Relaxed structures: V3PdCu

Films of V3PdCu with (110) faces were cut to different thicknesses. Each has the bulk's composition, and bare surfaces. The in-plane lattice was held at the bulk's, and all atoms relaxed.

V3PdCu (I4mm), relaxed in r2SCAN+SOC:
{"group": "I4mm", "cell": {"a": 3.018, "c": 14.476}, "sites": [["Cu", "2a", 0, 0, 0.5992], ["Pd", "2a", 0, 0, 0.2036], ["V", "2a", 0, 0, 0.003], ["V", "2a", 0, 0, 0.4079], ["V", "2a", 0, 0, 0.8086]]}

The (110) surface of V3PdCu (I4mm), 4.2 Å film, relaxed in r2SCAN:
10
Lattice="4.2663 0 0 -2.1331 7.241 0 0 0 15.1199" pbc="T T F"
Cu 0 1.441 6.522
Pd 2.133 2.996 6.536
V 0 4.508 6.559
V 2.133 5.876 6.637
V 0 7.226 6.609
V 0 5.876 8.483
V 2.133 7.226 8.511
Cu 2.133 1.441 8.597
Pd 0 2.996 8.584
V 2.133 4.508 8.561

The (110) surface of V3PdCu (I4mm), 4.2 Å film, relaxed in PBEsol:
10
Lattice="4.2395 0 0 -2.1198 7.1997 0 0 0 15.1199" pbc="T T F"
Cu 0 1.432 6.501
Pd 2.12 2.965 6.553
V 0 4.483 6.567
V 2.12 5.845 6.628
V 0 7.195 6.62
V 0 5.845 8.492
V 2.12 7.195 8.499
Cu 2.12 1.432 8.619
Pd 0 2.965 8.567
V 2.12 4.483 8.553

The (110) surface of V3PdCu (I4mm), 4.2 Å film, relaxed in r2SCAN+SOC:
10
Lattice="4.2668 0 0 -2.1334 7.2402 0 0 0 15.1199" pbc="T T F"
Cu 0 1.442 6.522
Pd 2.133 2.995 6.536
V 0 4.506 6.558
V 2.133 5.875 6.637
V 0 7.225 6.609
V 0 5.875 8.483
V 2.133 7.225 8.511
Cu 2.133 1.442 8.597
Pd 0 2.995 8.584
V 2.133 4.506 8.562

The (110) surface of V3PdCu (I4mm), 6.4 Å film, relaxed in r2SCAN:
15
Lattice="4.2663 0 0 -2.1331 7.241 0 0 0 17.2398" pbc="T T F"
Cu 0 1.437 6.497
Pd 2.133 2.948 6.53
V 0 7.193 6.535
V 0 4.57 6.562
V 2.133 5.895 6.635
V 0 0.071 8.62
Cu 2.133 1.42 8.62
Pd 0 2.971 8.62
V 2.133 4.446 8.62
V 0 5.905 8.62
V 2.133 5.895 10.605
Cu 0 1.437 10.743
Pd 2.133 2.948 10.71
V 0 4.57 10.678
V 0 7.193 10.704

The (110) surface of V3PdCu (I4mm), 6.4 Å film, relaxed in PBEsol:
15
Lattice="4.2395 0 0 -2.1198 7.1997 0 0 0 17.2398" pbc="T T F"
Cu 0 1.43 6.5
V 0 7.154 6.549
Pd 2.12 2.93 6.553
V 0 4.541 6.581
V 2.12 5.862 6.63
V 0 0.068 8.62
Cu 2.12 1.407 8.62
Pd 0 2.946 8.62
V 2.12 4.433 8.62
V 0 5.873 8.62
V 2.12 5.862 10.61
Cu 0 1.43 10.74
Pd 2.12 2.93 10.687
V 0 4.541 10.659
V 0 7.154 10.691

The (110) surface of V3PdCu (I4mm), 6.4 Å film, relaxed in r2SCAN+SOC:
15
Lattice="4.2668 0 0 -2.1334 7.2402 0 0 0 17.2398" pbc="T T F"
Cu 0 1.437 6.499
Pd 2.133 2.948 6.532
V 0 7.191 6.535
V 0 4.569 6.561
V 2.133 5.894 6.635
V 0 0.071 8.62
Cu 2.133 1.419 8.62
Pd 0 2.971 8.62
V 2.133 4.446 8.62
V 0 5.904 8.62
V 2.133 5.894 10.605
Cu 0 1.437 10.741
Pd 2.133 2.948 10.708
V 0 4.569 10.679
V 0 7.191 10.705

The (110) surface of V3PdCu (I4mm), 8.5 Å film, relaxed in r2SCAN:
20
Lattice="4.2663 0 0 -2.1331 7.241 0 0 0 19.3597" pbc="T T F"
Cu 0 1.434 6.463
Pd 2.133 2.966 6.52
V 0 4.554 6.571
V 0 7.197 6.56
V 2.133 5.892 6.652
V 0 0.08 8.559
Cu 2.133 1.439 8.614
Pd 0 2.946 8.604
V 2.133 4.433 8.596
V 0 5.909 8.63
Cu 0 1.439 10.745
V 2.133 5.909 10.729
V 2.133 0.08 10.801
Pd 2.133 2.946 10.756
V 0 4.433 10.764
V 0 5.892 12.708
Pd 0 2.966 12.839
V 2.133 4.554 12.788
V 2.133 7.197 12.799
Cu 2.133 1.434 12.897

The (110) surface of V3PdCu (I4mm), 8.5 Å film, relaxed in PBEsol:
20
Lattice="4.2395 0 0 -2.1198 7.1997 0 0 0 19.3597" pbc="T T F"
Cu 0 1.428 6.474
Pd 2.12 2.944 6.552
V 0 4.525 6.588
V 0 7.161 6.574
V 2.12 5.857 6.653
V 0 0.072 8.564
Cu 2.12 1.425 8.628
Pd 0 2.93 8.61
V 2.12 4.421 8.607
V 0 5.877 8.638
Cu 0 1.425 10.732
Pd 2.12 2.93 10.749
V 2.12 5.877 10.722
V 2.12 0.072 10.795
V 0 4.421 10.753
V 0 5.857 12.707
Pd 0 2.944 12.808
V 2.12 4.525 12.772
V 2.12 7.161 12.785
Cu 2.12 1.428 12.886

The (110) surface of V3PdCu (I4mm), 8.5 Å film, relaxed in r2SCAN+SOC:
20
Lattice="4.2668 0 0 -2.1334 7.2402 0 0 0 19.3597" pbc="T T F"
Cu 0 1.435 6.462
Pd 2.133 2.966 6.521
V 0 4.551 6.571
V 2.133 5.892 6.65
V 0 7.198 6.561
V 0 0.08 8.558
Cu 2.133 1.438 8.615
Pd 0 2.946 8.604
V 2.133 4.433 8.596
V 0 5.908 8.63
Cu 0 1.438 10.744
V 2.133 5.908 10.73
V 2.133 0.08 10.801
Pd 2.133 2.946 10.756
V 0 4.433 10.763
V 0 5.892 12.71
Pd 0 2.966 12.839
V 2.133 4.551 12.788
V 2.133 7.198 12.799
Cu 2.133 1.435 12.898
